Relaxed structures: Ga2PAs

One point defect at a time was put into Ga2PAs: P vacancy; O interstitial. The perfect cell has 32 atoms. Its lattice was held, and the atoms relaxed.

Ga2PAs (P-4m2), relaxed in LDA (VASP):
{"group": "P-4m2", "cell": {"a": 3.891, "c": 5.504}, "sites": [["As", "1a", 0, 0, 0], ["Ga", "2g", 0, 0.5, 0.2589], ["P", "1c", 0.5, 0.5, 0.5]]}

A neutral P vacancy in Ga2PAs (P-4m2), 32-atom cell, relaxed in LDA (VASP):
{"group": "I-42m", "cell": {"a": 11.004, "c": 11.009}, "sites": [["As", "16j", 0.0013, 0.2457, 0.7563], ["Ga", "8i", 0.117, 0.117, 0.8982], ["Ga", "8i", 0.1246, 0.1246, 0.3764], ["Ga", "16j", 0.1248, 0.3728, 0.6225], ["P", "2b", 0, 0, 0.5], ["P", "4c", 0, 0.5, 0], ["P", "8i", 0.2489, 0.2489, 0.501]]}

A neutral O interstitial in Ga2PAs (P-4m2), 32-atom cell, relaxed in LDA (VASP):
33
Lattice="7.7814 0 5.5044 0 7.7814 5.5044 -7.7814 0 5.5044" pbc="T T T"
Ga -0.062 2 1.493
P 1.946 1.781 2.708
Ga 1.949 3.655 4.018
Ga -1.935 0.013 4.058
As -0.002 0.004 5.503
As 3.899 0.003 5.504
As 0.024 3.907 5.467
As -3.81 0.075 5.565
As 7.691 0.099 5.593
Ga -0.018 1.972 6.906
Ga 3.908 1.971 6.906
Ga -3.868 5.826 6.907
Ga 0.023 5.858 6.899
Ga 3.875 5.854 6.905
Ga -3.841 1.983 6.973
P -5.853 5.496 8.109
P 1.946 1.996 8.209
P -1.929 5.843 8.239
P 1.947 5.815 8.243
P -1.922 1.976 8.278
P 5.799 1.989 8.296
O -5.951 6.421 9.385
Ga -1.945 0.012 9.566
Ga -1.948 3.911 9.58
Ga 1.946 3.901 9.56
Ga 5.828 3.924 9.599
Ga 1.948 7.703 9.6
Ga 1.934 0.396 9.875
As -3.911 3.907 10.972
As -0.006 3.87 10.977
As 3.882 3.891 11.001
Ga -0.032 5.804 12.373
P -1.949 5.843 13.742
